Relaxed structures: YAl3O6

Films of YAl3O6 were cut with (001) or (100) faces. Each has the bulk's composition, and bare surfaces. Indices refer to the conventional cell of the ordered crystal (C2/c). The in-plane lattice was held at the bulk's, and all atoms relaxed.

YAl3O6 (C2/c), relaxed in HSE06:
{"group": "C2/c", "cell": {"a": 9.828, "b": 8.515, "c": 5.244, "beta": 104.3}, "sites": [["Al", "4e", 0, 0.4125, 0.75], ["Al", "8f", 0.214, 0.1009, 0.7853], ["O", "8f", 0.1016, 0.4111, 0.1197], ["O", "8f", 0.1251, 0.2705, 0.6559], ["O", "8f", 0.1398, 0.0335, 0.0341], ["Y", "4e", 0, 0.1824, 0.25]]}

YAl3O6 (C2/c), relaxed in PBEsol:
{"group": "C2/c", "cell": {"a": 9.847, "b": 8.494, "c": 5.242, "beta": 104.03}, "sites": [["Al", "4e", 0, 0.4133, 0.75], ["Al", "8f", 0.2146, 0.1018, 0.7829], ["O", "8f", 0.101, 0.4103, 0.1196], ["O", "8f", 0.1253, 0.272, 0.6517], ["O", "8f", 0.139, 0.0344, 0.0327], ["Y", "4e", 0, 0.1808, 0.25]]}

YAl3O6 (C2/c), relaxed in r2SCAN:
{"group": "C2/c", "cell": {"a": 9.83, "b": 8.524, "c": 5.252, "beta": 104.28}, "sites": [["Al", "4e", 0, 0.413, 0.75], ["Al", "8f", 0.2141, 0.1011, 0.7844], ["O", "8f", 0.1015, 0.4113, 0.1198], ["O", "8f", 0.1255, 0.2711, 0.6565], ["O", "8f", 0.1399, 0.033, 0.0326], ["Y", "4e", 0, 0.1819, 0.25]]}

YAl3O6 (C2/c), relaxed in r2SCAN+D3(BJ)-ATM:
{"group": "C2/c", "cell": {"a": 9.809, "b": 8.502, "c": 5.241, "beta": 104.24}, "sites": [["Al", "4e", 0, 0.4133, 0.75], ["Al", "8f", 0.2143, 0.1013, 0.7839], ["O", "8f", 0.1014, 0.4111, 0.1199], ["O", "8f", 0.1259, 0.2717, 0.6563], ["O", "8f", 0.1397, 0.033, 0.032], ["Y", "4e", 0, 0.1816, 0.25]]}

The (001) surface of YAl3O6 (C2/c), 10.2 Å film, relaxed in HSE06:
40
Lattice="6.502 0.0121 0 -0.9437 6.4331 0 0 0 22.8414" pbc="T T F"
O 2.87 2.022 6.979
O 3.347 5.306 7.03
O 0.755 6.151 7.195
Al 3.454 0.365 7.352
Al 3.334 3.665 7.613
O 5.3 3.386 7.722
Y 0.687 1.554 7.853
Al -0.014 4.705 7.94
O 1.391 3.673 8.281
O 4.718 0.953 8.626
O -0.66 5.665 9.261
Al 4.81 2.475 9.586
O 3.483 3.651 9.55
O 1.867 1.407 9.733
Al 1.68 3.272 10.124
O -0.147 2.954 10.315
Y 3.921 5.841 10.363
Al 0.434 6.327 10.456
O 1.685 5.144 10.819
O 4.392 1.544 11.136
O 0.193 0.121 11.706
O 1.957 2.954 12.022
Al 3.207 1.771 12.386
Y -0.28 2.257 12.478
O 3.788 5.145 12.527
Al 1.961 4.826 12.718
O 2.718 0.258 13.109
O 0.159 4.448 13.291
Al 5.333 5.635 13.255
O 4.301 2.433 13.58
O 6.369 0.724 14.215
O 2.251 4.426 14.561
Al 3.655 3.394 14.902
Y 3.898 0.111 14.989
O 4.843 4.725 15.12
Al 0.307 4.433 15.228
Al 1.131 1.3 15.49
O 2.886 1.947 15.647
O 0.295 2.792 15.811
O 0.771 6.076 15.863

The (001) surface of YAl3O6 (C2/c), 10.2 Å film, relaxed in PBEsol:
40
Lattice="6.5017 0.0006 0 -0.955 6.4312 0 0 0 22.8414" pbc="T T F"
O 2.851 2.005 6.98
O 3.361 5.295 7.006
O 0.746 6.136 7.177
Al 3.458 0.348 7.348
Al 3.312 3.655 7.609
O 5.287 3.351 7.734
Y 0.685 1.524 7.872
Al -0.027 4.692 7.933
O 1.391 3.66 8.266
O 4.723 0.93 8.626
O -0.672 5.68 9.25
Al 4.812 2.474 9.567
O 3.479 3.66 9.559
O 1.889 1.409 9.735
Al 1.683 3.276 10.122
O -0.141 2.952 10.311
Y 3.916 5.836 10.368
Al 0.431 6.326 10.463
O 1.685 5.136 10.812
O 4.398 1.538 11.133
O 0.184 0.118 11.709
O 1.942 2.951 12.029
Al 3.196 1.762 12.379
Y -0.289 2.251 12.473
O 3.767 5.135 12.531
Al 1.944 4.811 12.719
O 2.693 0.247 13.106
O 0.148 4.427 13.283
Al 5.317 5.614 13.275
O 4.299 2.407 13.591
O 6.361 0.727 14.215
O 2.236 4.427 14.576
Al 3.654 3.395 14.908
Y 3.897 0.133 14.97
O 4.842 4.737 15.108
Al 0.315 4.432 15.233
Al 1.124 1.308 15.494
O 2.881 1.952 15.665
O 0.266 2.792 15.835
O 0.776 6.082 15.862

The (001) surface of YAl3O6 (C2/c), 10.2 Å film, relaxed in r2SCAN:
40
Lattice="6.505 0.0178 0 -0.9385 6.4369 0 0 0 22.8414" pbc="T T F"
O 2.875 2.034 6.971
O 3.366 5.322 7.042
O 0.767 6.16 7.176
Al 3.457 0.377 7.348
Al 3.341 3.673 7.612
O 5.309 3.396 7.714
Y 0.675 1.559 7.841
Al -0.008 4.714 7.921
O 1.398 3.684 8.276
O 4.72 0.97 8.626
O -0.653 5.678 9.244
Al 4.816 2.484 9.597
O 3.488 3.656 9.551
O 1.871 1.415 9.726
Al 1.684 3.28 10.122
O -0.144 2.964 10.318
Y 3.926 5.847 10.352
Al 0.44 6.335 10.445
O 1.687 5.149 10.817
O 4.393 1.551 11.142
O 0.196 0.12 11.7
O 1.964 2.959 12.025
Al 3.21 1.772 12.397
Y -0.276 2.26 12.489
O 3.794 5.144 12.523
Al 1.966 4.827 12.719
O 2.718 0.256 13.115
Al 5.339 5.641 13.244
O 0.162 4.451 13.291
O 4.303 2.429 13.598
O 6.373 0.718 14.216
O 2.253 4.423 14.565
Al 3.658 3.393 14.92
Y 3.914 0.112 15
O 4.846 4.729 15.128
Al 0.309 4.434 15.229
Al 1.131 1.293 15.493
O 2.883 1.948 15.666
O 0.284 2.785 15.799
O 0.775 6.073 15.871

The (001) surface of YAl3O6 (C2/c), 10.2 Å film, relaxed in r2SCAN+D3(BJ)-ATM:
40
Lattice="6.491 0.0176 0 -0.9366 6.4231 0 0 0 22.8414" pbc="T T F"
O 2.868 2.031 6.973
O 3.365 5.313 7.048
O 0.764 6.146 7.175
Al 3.449 0.378 7.353
Al 3.334 3.666 7.617
O 5.298 3.385 7.715
Y 0.667 1.555 7.846
Al -0.009 4.704 7.922
O 1.396 3.679 8.28
O 4.711 0.969 8.63
O -0.652 5.668 9.244
Al 4.805 2.479 9.603
O 3.482 3.651 9.555
O 1.871 1.413 9.728
Al 1.681 3.275 10.124
O -0.143 2.961 10.32
Y 3.917 5.834 10.352
Al 0.441 6.323 10.445
O 1.684 5.137 10.817
O 4.383 1.547 11.144
O 0.195 0.12 11.698
O 1.959 2.953 12.025
Al 3.201 1.767 12.397
Y -0.275 2.256 12.489
O 3.785 5.129 12.521
Al 1.961 4.815 12.718
O 2.708 0.254 13.114
Al 5.328 5.628 13.238
O 0.16 4.439 13.287
O 4.294 2.422 13.597
O 6.359 0.715 14.211
O 2.246 4.411 14.561
Al 3.651 3.386 14.919
Y 3.912 0.112 14.996
O 4.835 4.722 15.126
Al 0.308 4.424 15.225
Al 1.129 1.289 15.489
O 2.878 1.944 15.666
O 0.277 2.777 15.794
O 0.775 6.058 15.869

The (100) surface of YAl3O6 (C2/c), 9.6 Å film, relaxed in HSE06:
40
Lattice="5.2442 0 0 0 8.5109 0 0 0 21.881" pbc="T T F"
O 1.5 3.698 6.669
O 4.122 4.813 6.669
Al 5.068 3.384 6.801
Al 2.445 5.127 6.801
O 4.37 2.059 7.503
O 1.747 6.452 7.503
O 1.548 0.682 7.769
O 4.17 7.829 7.769
Al 5.137 0.661 8.57
Al 2.515 7.85 8.57
Y 2.411 2.393 8.673
Y 5.033 6.118 8.673
O 3.922 4.086 9.625
O 1.3 4.425 9.625
O 3.435 0.742 9.688
O 0.813 7.769 9.688
O 0.555 1.891 9.867
O 3.177 6.62 9.867
Al 0.079 3.433 10.46
Al 2.701 5.077 10.46
Al 3.497 0.822 11.421
Al 0.875 7.689 11.421
O 3.021 2.364 12.014
O 0.399 6.146 12.014
O 0.141 3.513 12.193
O 2.763 4.998 12.193
O 4.898 0.17 12.256
O 2.276 8.341 12.256
Y 1.165 1.862 13.208
Y 3.788 6.648 13.208
Al 3.683 3.594 13.311
Al 1.061 4.917 13.311
O 2.029 3.574 14.112
O 4.651 4.937 14.112
O 4.451 2.196 14.378
O 1.829 6.315 14.378
Al 3.753 0.871 15.08
Al 1.131 7.639 15.08
O 2.077 0.557 15.212
O 4.699 7.954 15.212

The (100) surface of YAl3O6 (C2/c), 9.6 Å film, relaxed in PBEsol:
40
Lattice="5.242 0 0 0 8.4932 0 0 0 21.881" pbc="T T F"
O 1.493 3.663 6.693
O 4.114 4.83 6.693
Al 5.043 3.38 6.836
Al 2.422 5.113 6.836
O 4.307 2.05 7.518
O 1.686 6.443 7.518
O 1.501 0.705 7.755
O 4.122 7.789 7.755
Al 5.085 0.653 8.562
Al 2.464 7.84 8.562
Y 2.358 2.4 8.694
Y 4.979 6.093 8.694
O 3.878 4.095 9.615
O 1.257 4.398 9.615
O 3.397 0.733 9.668
O 0.776 7.76 9.668
O 0.505 1.861 9.908
O 3.126 6.632 9.908
Al 0.022 3.421 10.479
Al 2.643 5.072 10.479
Al 3.553 0.826 11.402
Al 0.932 7.667 11.402
O 3.07 2.386 11.973
O 0.449 6.108 11.973
O 0.177 3.514 12.213
O 2.798 4.979 12.213
O 4.939 0.151 12.266
O 2.318 8.342 12.266
Y 1.217 1.847 13.187
Y 3.838 6.647 13.187
Al 3.732 3.593 13.319
Al 1.111 4.9 13.319
O 2.074 3.542 14.126
O 4.695 4.951 14.126
O 4.51 2.196 14.363
O 1.889 6.297 14.363
Al 3.774 0.867 15.045
Al 1.153 7.626 15.045
O 2.082 0.584 15.188
O 4.703 7.91 15.188

The (100) surface of YAl3O6 (C2/c), 9.6 Å film, relaxed in r2SCAN:
40
Lattice="5.2527 0 0 0 8.5234 0 0 0 21.881" pbc="T T F"
O 1.507 3.704 6.676
O 4.134 4.819 6.676
Al 5.081 3.388 6.803
Al 2.454 5.136 6.803
O 4.383 2.061 7.509
O 1.757 6.463 7.509
O 1.552 0.686 7.765
O 4.178 7.837 7.765
Al 5.148 0.659 8.57
Al 2.521 7.864 8.57
Y 2.414 2.405 8.676
Y 5.04 6.119 8.676
O 3.932 4.095 9.63
O 1.306 4.429 9.63
O 3.442 0.738 9.683
O 0.816 7.785 9.683
O 0.553 1.889 9.878
O 3.18 6.634 9.878
Al 0.081 3.438 10.464
Al 2.707 5.086 10.464
Al 3.501 0.824 11.417
Al 0.875 7.699 11.417
O 3.029 2.373 12.003
O 0.402 6.151 12.003
O 0.14 3.524 12.198
O 2.766 5 12.198
O 4.902 0.167 12.251
O 2.276 8.356 12.251
Y 1.168 1.857 13.205
Y 3.795 6.666 13.205
Al 3.687 3.603 13.311
Al 1.061 4.921 13.311
O 2.03 3.576 14.116
O 4.656 4.948 14.116
O 4.452 2.201 14.372
O 1.825 6.322 14.372
Al 3.754 0.874 15.078
Al 1.128 7.65 15.078
O 2.075 0.558 15.204
O 4.701 7.966 15.204

The (100) surface of YAl3O6 (C2/c), 9.6 Å film, relaxed in r2SCAN+D3(BJ)-ATM:
40
Lattice="5.2409 0 0 0 8.505 0 0 0 21.881" pbc="T T F"
O 1.512 3.691 6.683
O 4.132 4.814 6.683
Al 5.073 3.379 6.81
Al 2.453 5.125 6.81
O 4.37 2.058 7.52
O 1.75 6.447 7.52
O 1.545 0.689 7.767
O 4.165 7.816 7.767
Al 5.132 0.656 8.574
Al 2.511 7.849 8.574
Y 2.404 2.403 8.686
Y 5.025 6.102 8.686
O 3.918 4.089 9.631
O 1.298 4.416 9.631
O 3.433 0.734 9.682
O 0.812 7.771 9.682
O 0.548 1.879 9.892
O 3.168 6.626 9.892
Al 0.074 3.429 10.469
Al 2.694 5.076 10.469
Al 3.5 0.823 11.412
Al 0.88 7.682 11.412
O 3.026 2.373 11.989
O 0.406 6.132 11.989
O 4.896 0.164 12.25
O 0.141 3.519 12.199
O 2.762 4.986 12.199
O 2.276 8.341 12.25
Y 1.17 1.849 13.195
Y 3.79 6.656 13.195
Al 3.683 3.596 13.307
Al 1.063 4.908 13.307
O 2.029 3.563 14.114
O 4.65 4.942 14.114
O 4.445 2.194 14.361
O 1.824 6.311 14.361
Al 3.742 0.873 15.071
Al 1.121 7.632 15.071
O 2.062 0.562 15.198
O 4.683 7.943 15.198
